Relaxed structures: TiTa2IrCo8

Biaxial strain was applied to TiTa2IrCo8 in the (001) plane. Positive strain is tensile. Indices refer to the conventional cell of the ordered crystal (Cm). On the hexagonal axes of the simpler crystal in which Co and Ir aren't told apart, (001) is of the type {0001}. The atoms and the rest of the lattice relaxed, so that the only stress is the imposed one.

TiTa2IrCo8 (Cm), -2% biaxial strain in the (001) plane, relaxed in PBE (VASP):
{"group": "Cm", "cell": {"a": 8.763, "b": 5.093, "c": 6.385, "beta": 90.24}, "sites": [["Co", "2a", 0.166, 0, 0.6687], ["Co", "2a", 0.3322, 0.5, 0.3346], ["Co", "4b", 0.083, 0.2491, 0.3399], ["Co", "4b", 0.25, 0.2513, 0.9973], ["Co", "4b", 0.4169, 0.2533, 0.6629], ["Ir", "2a", 0.0015, 0.5, 0.9956], ["Ta", "2a", 0.3297, 0, 0.3379], ["Ta", "2a", 0.5, 0.5, 0.0035], ["Ti", "2a", 0.1708, 0.5, 0.6594]]}

TiTa2IrCo8 (Cm), -1% biaxial strain in the (001) plane, relaxed in PBE (VASP):
{"group": "Cm", "cell": {"a": 8.853, "b": 5.145, "c": 6.351, "beta": 90.23}, "sites": [["Co", "2a", 0.1678, 0, 0.6656], ["Co", "2a", 0.334, 0.5, 0.3313], ["Co", "4b", 0.0832, 0.2465, 0.3371], ["Co", "4b", 0.2501, 0.2487, 0.0025], ["Co", "4b", 0.4168, 0.2511, 0.6603], ["Ir", "2a", 0.4984, 0, 0.0041], ["Ta", "2a", 0.0001, 0, 0.9968], ["Ta", "2a", 0.1705, 0.5, 0.6621], ["Ti", "2a", 0.3289, 0, 0.3404]]}

TiTa2IrCo8 (Cm), +1% biaxial strain in the (001) plane, relaxed in PBE (VASP):
{"group": "Cm", "cell": {"a": 9.032, "b": 5.249, "c": 6.282, "beta": 90.21}, "sites": [["Co", "2a", 0.1677, 0, 0.6661], ["Co", "2a", 0.3341, 0.5, 0.3311], ["Co", "4b", 0.0834, 0.2461, 0.3373], ["Co", "4b", 0.2502, 0.2486, 0.002], ["Co", "4b", 0.4166, 0.2516, 0.6605], ["Ir", "2a", 0.4984, 0, 0.0036], ["Ta", "2a", 0.0001, 0, 0.9971], ["Ta", "2a", 0.171, 0.5, 0.6623], ["Ti", "2a", 0.3282, 0, 0.3401]]}

TiTa2IrCo8 (Cm), +2% biaxial strain in the (001) plane, relaxed in PBE (VASP):
{"group": "Cm", "cell": {"a": 9.121, "b": 5.301, "c": 6.247, "beta": 90.2}, "sites": [["Co", "2a", 0.1658, 0, 0.669], ["Co", "2a", 0.3323, 0.5, 0.3336], ["Co", "4b", 0.0836, 0.2481, 0.3394], ["Co", "4b", 0.2497, 0.2514, 0.9981], ["Co", "4b", 0.4165, 0.2542, 0.6626], ["Ir", "2a", 0.0016, 0.5, 0.9965], ["Ta", "2a", 0.3287, 0, 0.3376], ["Ta", "2a", 0.4998, 0.5, 0.0028], ["Ti", "2a", 0.1722, 0.5, 0.66]]}

TiTa2IrCo8 (Cm), +2% biaxial strain in the (001) plane, other dimensions held, relaxed in PBE (VASP):
{"group": "Cm", "cell": {"a": 9.121, "b": 5.301, "c": 6.316, "beta": 90.23}, "sites": [["Co", "2a", 0.1658, 0, 0.6686], ["Co", "2a", 0.3325, 0.5, 0.3338], ["Co", "4b", 0.0836, 0.2481, 0.3391], ["Co", "4b", 0.2497, 0.2513, 0.9983], ["Co", "4b", 0.4165, 0.2538, 0.6628], ["Ir", "2a", 0.0014, 0.5, 0.9967], ["Ta", "2a", 0.3291, 0, 0.3375], ["Ta", "2a", 0.4998, 0.5, 0.0026], ["Ti", "2a", 0.1717, 0.5, 0.6602]]}
